Crystal record: BiSb5Te5Se (P3m1)

BiSb5Te5Se was built from Bi6Te5Se (P3m1; itself made from BiTe by substitution) by replacing 83.3% of the Bi by Sb in an ordered pattern.

The geometry is from PBE+D3(BJ) (Quantum ESPRESSO, 70 Ry cutoff) under symmetry constraints.

Computing times, on virtual CPUs of a shared server
Method | k-points | One run
PBE+D3(BJ) (Quantum ESPRESSO) | 7×7×1 | 3.7 min on 6 CPUs
HSE06+D3(BJ) (VASP) | 4×4×1 | not given
One run is the wall time to compute the 12-atom cell from scratch, at fixed geometry with those k-points, plus any analysis of its bands, orbitals and charges, which differs between methods.

Trigonal, P3m1 (No. 156), with a = 4.283 Å, c = 23.212 Å
Se 1b (1/3, 2/3, 0.7913)
Te 1b (1/3, 2/3, 0.0495), 1c (2/3, 1/3, 0.9394), 1a (0, 0, 0.6445), 1a (0, 0, 0.3655), 1c (2/3, 1/3, 0.2073)
Sb 1b (1/3, 2/3, 0.2917), 1c (2/3, 1/3, 0.7188), 1a (0, 0, 0.8662), 1a (0, 0, 0.1232), 1c (2/3, 1/3, 0.4655)
Bi 1b (1/3, 2/3, 0.5372)

Bi has 3 Sb at 2.98 and 3 Te at 3.51 Å.

Method | Formation energy (eV/atom) | Volume per atom (Å³)
PBE+D3(BJ) | −0.134 | 30.74

Its PBE+D3(BJ) energy of mixing from Bi6Te5Se and Sb6Te5Se in the P3m1 structure is +14 meV/atom.